Relaxed structures: TaAs2

One point defect at a time was put into strained TaAs2: As vacancy (6-fold site); As vacancy (5-fold site). The perfect cell has 36 atoms. Its lattice was held, and the atoms relaxed.

TaAs2 (C2/m), under -0.8% of biaxial strain in the (010) plane, relaxed in PBEsol (VASP):
{"group": "C2/m", "cell": {"a": 9.27, "b": 3.39, "c": 7.693, "beta": 119.68}, "sites": [["As", "4i", 0.0945, 0.5, 0.8907], ["As", "4i", 0.1403, 0, 0.5279], ["Ta", "4i", 0.157, 0, 0.1949]]}

A neutral As vacancy (6-fold site) in TaAs2 (C2/m), under -0.8% of biaxial strain in the (010) plane, 36-atom cell, relaxed in PBEsol (VASP):
35
Lattice="5.6966 -3.5913 5.0856 5.6966 -3.5913 -5.0856 5.8683 7.1763 0" pbc="T T T"
As 5.953 -2.131 -3.391
Ta 10.1 -0.271 -3.41
Ta 7.165 0.267 -3.384
As 11.327 2.113 -3.402
Ta 7.142 -3.865 -1.701
As 8.38 -1.469 -1.701
As 12.03 -0.819 -1.703
As 5.22 0.817 -1.651
As 13.845 0.791 -1.734
As 8.869 1.47 -1.7
Ta 10.113 3.844 -1.712
As 3.402 -0.855 -1.646
As 9.108 -4.407 0
As 10.907 -2.793 0
As 5.956 -2.126 0
As 14.567 -2.131 0
Ta 1.458 -0.288 0
Ta 10.084 -0.275 0
Ta 7.178 0.276 0
Ta 15.795 0.267 0
As 2.661 2.121 0
As 11.283 2.128 0
As 6.47 2.931 0
As 3.402 -0.855 1.646
Ta 7.142 -3.865 1.701
As 8.38 -1.469 1.701
As 12.03 -0.819 1.703
As 5.22 0.817 1.651
As 13.845 0.791 1.734
As 8.869 1.47 1.7
Ta 10.113 3.844 1.712
As 5.953 -2.131 3.391
Ta 10.1 -0.271 3.41
Ta 7.165 0.267 3.384
As 11.327 2.113 3.402

A neutral As vacancy (5-fold site) in TaAs2 (C2/m), under -0.8% of biaxial strain in the (010) plane, 36-atom cell, relaxed in PBEsol (VASP):
35
Lattice="5.6966 -3.5913 5.0856 5.6966 -3.5913 -5.0856 5.8683 7.1763 0" pbc="T T T"
Ta 10.087 -0.295 -3.391
Ta 7.168 0.28 -3.397
As 11.316 2.104 -3.406
As 5.952 -2.124 -3.341
Ta 7.166 -3.852 -1.745
As 8.36 -1.466 -1.685
As 3.42 -0.832 -1.673
As 12.041 -0.805 -1.686
As 5.221 0.778 -1.686
As 13.841 0.813 -1.692
As 8.866 1.463 -1.711
Ta 10.099 3.827 -1.747
As 9.092 -4.384 0
As 10.897 -2.762 0
As 14.588 -2.13 0
Ta 1.448 -0.272 0
Ta 10.103 -0.229 0
Ta 7.184 0.236 0
Ta 15.811 0.281 0
As 2.676 2.124 0
As 11.348 2.238 0
As 6.363 2.752 0
As 8.179 4.375 0
Ta 7.166 -3.852 1.745
As 8.36 -1.466 1.685
As 3.42 -0.832 1.673
As 12.041 -0.805 1.686
As 5.221 0.778 1.686
As 13.841 0.813 1.692
As 8.866 1.463 1.711
Ta 10.099 3.827 1.747
As 5.952 -2.124 3.341
Ta 10.087 -0.295 3.391
Ta 7.168 0.28 3.397
As 11.316 2.104 3.406
